Relaxed structures: YB4

Films of YB4 with (100) faces were cut to different thicknesses. Each has the bulk's composition, and bare surfaces. The in-plane lattice was held at the bulk's, and all atoms relaxed.

YB4 (P4/mbm), relaxed in PBE (GPAW):
{"group": "P4/mbm", "cell": {"a": 7.098, "c": 4.017}, "sites": [["B", "4e", 0, 0, 0.203], ["B", "4h", 0.0869, 0.5869, 0.5], ["B", "8j", 0.0384, 0.8238, 0.5], ["Y", "4g", 0.1825, 0.3175, 0]]}

The (100) surface of YB4 (P4/mbm), 3.5 Å film, relaxed in PBE (GPAW):
10
Lattice="7.0985 0 0 0 4.0169 0 0 0 15.5906" pbc="T T F"
Y 1.467 0 6.615
B 3.181 2.008 6.586
B 4.759 2.008 7.34
B 6.428 2.008 7.423
B 3.549 0.815 7.795
B 3.549 3.202 7.795
B 0.67 2.008 8.168
B 2.339 2.008 8.25
Y 5.632 0 8.975
B 3.918 2.008 9.004

The (100) surface of YB4 (P4/mbm), 7.1 Å film, relaxed in PBE (GPAW):
20
Lattice="7.0985 0 0 0 4.0169 0 0 0 19.1398" pbc="T T F"
B 3.156 2.008 6.535
Y 1.414 0 6.586
B 4.79 2.008 7.362
B 6.455 2.008 7.424
B 3.562 0.812 7.724
B 3.562 3.205 7.724
B 2.323 2.008 8.123
B 0.655 2.008 8.439
B 3.811 2.008 8.997
Y 5.766 0 9.053
Y 2.217 0 10.087
B 0.261 2.008 10.143
B 4.204 2.008 10.7
B 5.872 2.008 11.017
B 0.013 0.812 11.416
B 0.013 3.205 11.416
B 2.906 2.008 11.716
B 1.24 2.008 11.777
Y 4.963 0 12.554
B 6.705 2.008 12.605

The (100) surface of YB4 (P4/mbm), 10.6 Å film, relaxed in PBE (GPAW):
30
Lattice="7.0985 0 0 0 4.0169 0 0 0 22.689" pbc="T T F"
B 3.098 2.008 6.535
Y 1.392 0 6.569
B 4.744 2.008 7.388
B 6.402 2.008 7.423
B 3.517 0.818 7.727
B 3.517 3.199 7.727
B 2.282 2.008 8.131
B 0.605 2.008 8.422
B 3.777 2.008 9.025
Y 5.724 0 9.071
Y 2.263 0 10.065
B 0.264 2.008 10.112
B 4.172 2.008 10.716
B 5.849 2.008 11.069
B 0 0.813 11.344
B 0 3.204 11.344
B 1.25 2.008 11.62
B 2.927 2.008 11.973
Y 4.836 0 12.624
B 6.834 2.008 12.577
Y 1.375 0 13.618
B 3.321 2.008 13.664
B 6.493 2.008 14.267
B 4.817 2.008 14.558
B 3.581 0.818 14.962
B 3.581 3.199 14.962
B 0.697 2.008 15.266
B 2.355 2.008 15.301
Y 5.707 0 16.12
B 4.001 2.008 16.154

The (100) surface of YB4 (P4/mbm), 14.2 Å film, relaxed in PBE (GPAW):
40
Lattice="7.0985 0 0 0 4.0169 0 0 0 26.2382" pbc="T T F"
B 3.119 2.008 6.535
Y 1.414 0 6.578
B 4.764 2.008 7.389
B 6.418 2.008 7.435
B 3.538 0.817 7.727
B 3.538 3.2 7.727
B 2.304 2.008 8.133
B 0.628 2.008 8.43
B 3.803 2.008 9.023
Y 5.749 0 9.075
Y 2.278 0 10.07
B 0.289 2.008 10.115
B 4.198 2.008 10.709
B 5.867 2.008 11.085
B 0.017 0.814 11.344
B 0.017 3.203 11.344
B 1.27 2.008 11.626
B 2.956 2.008 11.951
Y 4.869 0 12.642
B 6.85 2.008 12.602
Y 1.32 0 13.596
B 3.301 2.008 13.637
B 6.505 2.008 14.288
B 4.819 2.008 14.612
B 3.567 0.814 14.894
B 3.567 3.203 14.894
B 2.318 2.008 15.154
B 0.649 2.008 15.53
B 3.838 2.008 16.123
Y 5.827 0 16.168
Y 2.2 0 17.163
B 0.254 2.008 17.215
B 4.177 2.008 17.808
B 5.853 2.008 18.105
B 7.087 0.817 18.511
B 7.087 3.2 18.511
B 1.215 2.008 18.849
B 2.869 2.008 18.803
Y 4.963 0 19.66
B 6.668 2.008 19.704
